Hexagonal HoMn6Sn6 from first principles

The starting structure is Materials Project mp-20630.

VASP relaxed the atoms and the lattice in PBE, with PBE PAW potentials (Mn_pv, Sn_d, Ho_3), a 520 eV cutoff, Gaussian smearing of 0.1 eV and 6×6×3 k-points along the computed cell's own vectors. The spins are collinear and spin–orbit coupling is left out, so no moment has an orbital part. An atom's moment is the part within a sphere round it, so the atoms' moments needn't add up to the cell's. In a test, such moments on V to Ni lay typically 0.2 to 0.4 μB from measured ordered moments. In a test, a search of spin orders like the one below ended with antiparallel spins for three in four known antiferromagnets, and with parallel ones for seven in eight ferromagnets.

Computing times, on virtual CPUs of a shared Intel Xeon server
Method | k-points | Work | Runs | Total CPU time
PBE (VASP) | 6×6×3 | 1 cell of 13 atoms, relaxed | 6 | 5.2 h
A total includes any relaxation, mostly from another method's geometry, and further runs for band edges, spin states, other properties or references, whose cells and meshes can differ.

The 4f electrons of Ho are frozen in the core, as in Ho³⁺, so no computed moment includes theirs. By Hund's rules the free ion has 10 μB, from spin and orbit together, and a crystal's field can lower that. The PBE formation energy is against the pure elements, each relaxed by the same method, and has no fitted corrections. In a test on known compounds, such values lay typically 0.05 eV per atom from measured enthalpies, and over 0.18 in one case of ten. It doesn't show whether the crystal is stable against other compounds.

The crystal is hexagonal (P6/mmm). Its 13-atom cell in POSCAR format:
HoMn6Sn6
1.0
5.4463 0 0
-2.7231 4.7166 0
0 0 8.9769
Mn Sn Ho
6 6 1
Direct
0 0.5 0.752
0 0.5 0.248
0.5 0.5 0.248
0.5 0 0.248
0.5 0.5 0.752
0.5 0 0.752
0 0 0.6669
0.3333 0.6667 0.5
0.6667 0.3333 0
0.3333 0.6667 0
0 0 0.3331
0.6667 0.3333 0.5
0 0 0

Spin moments in μB, without the 4f electrons of Ho, in the same order of atoms:
PBE: 2.33 2.33 2.33 2.33 2.33 2.33 −0.13 −0.14 −0.14 −0.14 −0.13 −0.14 −0.38

Net spin moment of the 13-atom cell, without the 4f electrons of Ho: PBE gives 12.85 μB
Formation energy: PBE gives −0.121 eV/atom
Volume: PBE gives 17.74 Å³ per atom

In PBE the state given has antiparallel spins that don't cancel, and no gap or one of under 0.1 eV. Its spins started with sizes of 4 μB on Mn. The crystal was first relaxed from a start with parallel spins, and two other patterns of signs were then tried at that geometry. The first state is the one given. The nearest other had antiparallel spins that cancel, and lay 26 meV per atom of Mn above it. An order that wasn't tried may lie lower. The relaxation kept the symmetry of the atoms and their starting spins. Any distortions of under 0.02 Å were then averaged out.

The measured lattice constant a is 5.528 Å (quoted by Mazet, 2000), while PBE gives 5.446 Å. The measured lattice constant c is 9.018 Å (quoted by Mazet, 2000), while PBE gives 8.977 Å. The measured saturation moment per atom is 0.2508 μB (quoted by Kabir et al., 2021; the middle of 3 reports; it includes the orbital moment). The measured ordered moment of Ho is 8.43 μB (quoted by Lee et al., 2023; it includes the orbital moment). The measured ordered moment of Mn is 2.39 μB (quoted by Lee et al., 2023; it includes the orbital moment). The measured saturation moment per atom along c is 0.2462 μB at 2 K (Kabir et al., 2021; it includes the orbital moment).